Computed properties of VSn2PtSe8 (P3m1)

The starting structure is that of SnSe2 (P-3m1), with 1/4 of the Sn replaced by Pt and 1/4 of the Sn replaced by V in one ordered arrangement.

rVV10: plane-wave DFT (our DFT code), gave the structure
MS-PBEl: meta-GGA DFT (VASP), at the rVV10 geometry

Computing times, on virtual CPUs of a shared Intel Xeon server
Method | k-points | One run
rVV10 (our DFT code) | 10×10×2 | 2.9 min on 2 CPUs
MS-PBEl (VASP) | 10×10×2 | not given
r2SCAN+rVV10 (VASP) | 10×10×2 | not given
HSEsol (VASP) | 6×6×1 | not given
HSE06 (VASP) | 6×6×1 | not given
PBEsol+DMFT (w2dynamics) | 10×10×2 | not given
One run is the wall time to compute the 12-atom cell from scratch, at fixed geometry with those k-points, plus any analysis of its bands, orbitals and charges, which differs between methods. DMFT's k-points and times are for primitive cells, which can have fewer atoms, and one run covers its bands and all the iterations of its loop.

A machine-learned potential finds that this structure, once disturbed, distorts and gains at least 9 meV per atom. rVV10: This metal's phonons change too much with the k-mesh or smearing to give. MS-PBEl is a meta-GGA “made simple”, meant for molecules on metals. The density of states is a broadened average over interpolated bands, and can be 20% or more from the value at the Fermi level itself. Bulk VSn2PtSe8 was computed with parallel spins. At its relaxed geometry under rVV10, the lower of two antiparallel starts ends within 15 meV per magnetic atom, so the true order is left open. The geometry comes from the rVV10 functional, which tends to make lattice constants too large, by up to about 3%.

data_VSn2PtSe8
_symmetry_space_group_name_H-M 'P3m1'
_symmetry_Int_Tables_number 156
_cell_length_a 3.821
_cell_length_b 3.821
_cell_length_c 23.035
_cell_angle_alpha 90
_cell_angle_beta 90
_cell_angle_gamma 120
loop_
_atom_site_label
_atom_site_fract_x
_atom_site_fract_y
_atom_site_fract_z
V1 0 0 0.9893
Se1 0.6667 0.3333 0.1697
Se2 0.3333 0.6667 0.048
Se3 0.6667 0.3333 0.4401
Se4 0.3333 0.6667 0.3127
Se5 0.6667 0.3333 0.7015
Se6 0.3333 0.6667 0.5833
Se7 0.6667 0.3333 0.9284
Se8 0.3333 0.6667 0.8157
Sn1 0 0 0.2411
Sn2 0 0 0.5114
Pt1 0 0 0.7587

Property | rVV10 | MS-PBEl
Formation energy (eV/atom) | −0.361 | n/a
Spin moment per atom (μB) | 0.11 | 0.11
Volume per atom (Å³) | 24.28 | n/a
Density of states within 0.4 eV of E_F (states/eV per atom) | 0.38 | 0.33

It has no band gap in rVV10, and the states at the Fermi level are mainly V d and Se p. r2SCAN+rVV10 in the program VASP disagrees on the formation energy, giving −0.509 eV/atom. The hybrid HSEsol in our DFT code has no result, as its electronic state failed the program's own checks. The hybrid HSE06 in our DFT code has no result, as its electronic state failed the program's own checks. Dynamical mean-field theory (PBEsol+DMFT in w2dynamics; U = 4.9 eV and J = 0.64 eV on V d; a static U of 3 eV on Se p) describes the paramagnet at 600 K. Such results depend on U and J, and some true Mott insulators stay metals. The paramagnet is a metal whose quasiparticles are damped, so its mass enhancement is rough. It has a mass enhancement of 2.8 and unscreened d moments of up to 1.6 μB.

At 0 K, rVV10 finds a vibration that is very soft or unstable.